Relaxed structures: Hf2ZrTi2S10

Sheets with different numbers of (001) layers were taken from layered Hf2ZrTi2S10, stacked as in the bulk. Indices refer to the conventional cell of the ordered crystal (C2). Each sheet stands free in vacuum, and its atoms and in-plane lattice relaxed.

A sheet of Hf2ZrTi2S10 (C2), 1 layer, relaxed in PBE+D3(BJ) (GPAW):
15
Lattice="6.12 0 0 -3.06 8.8304 0 0 0 15.9105" pbc="T T F"
S 4.049 0.084 6.503
S 1.089 1.766 6.501
S 4.02 3.533 6.542
S 1.091 5.286 6.5
S -2.089 6.993 6.503
Hf 0 0.001 7.955
Ti 3.06 1.79 7.955
Hf 0 3.529 7.955
Ti 3.06 5.272 7.955
Zr 0 7.065 7.955
S 2.071 0.084 9.408
S 5.031 1.766 9.409
S 2.1 3.533 9.369
S -1.091 5.286 9.41
S 2.089 6.993 9.408

A sheet of Hf2ZrTi2S10 (C2), 2 layers, relaxed in PBE+D3(BJ) (GPAW):
30
Lattice="6.1096 0 0 -3.0548 8.8156 0 0 0 21.5636" pbc="T T F"
S 4.039 0.091 6.481
S 1.093 1.765 6.481
S 4.005 3.528 6.528
S 1.096 5.276 6.48
S -2.088 6.974 6.481
Hf 0.003 0.001 7.919
Hf -0.004 3.523 7.919
Zr 0.003 7.053 7.922
Ti 3.06 1.787 7.966
Ti 3.06 5.263 7.967
S 2.065 0.076 9.385
S 5.029 1.763 9.389
S 2.09 3.527 9.359
S -1.083 5.277 9.392
S 2.082 6.989 9.385
S 4.04 0.076 12.178
S 1.075 1.763 12.175
S 4.014 3.527 12.205
S 1.078 5.277 12.172
S -2.088 6.989 12.178
Hf 6.101 0.001 13.644
Ti 3.044 1.787 13.597
Hf -0.002 3.523 13.645
Ti 3.044 5.263 13.597
Zr -0.008 7.053 13.642
S 2.099 3.528 15.036
S 2.065 0.091 15.083
S 5.011 1.765 15.083
S -1.101 5.276 15.083
S 2.082 6.974 15.083
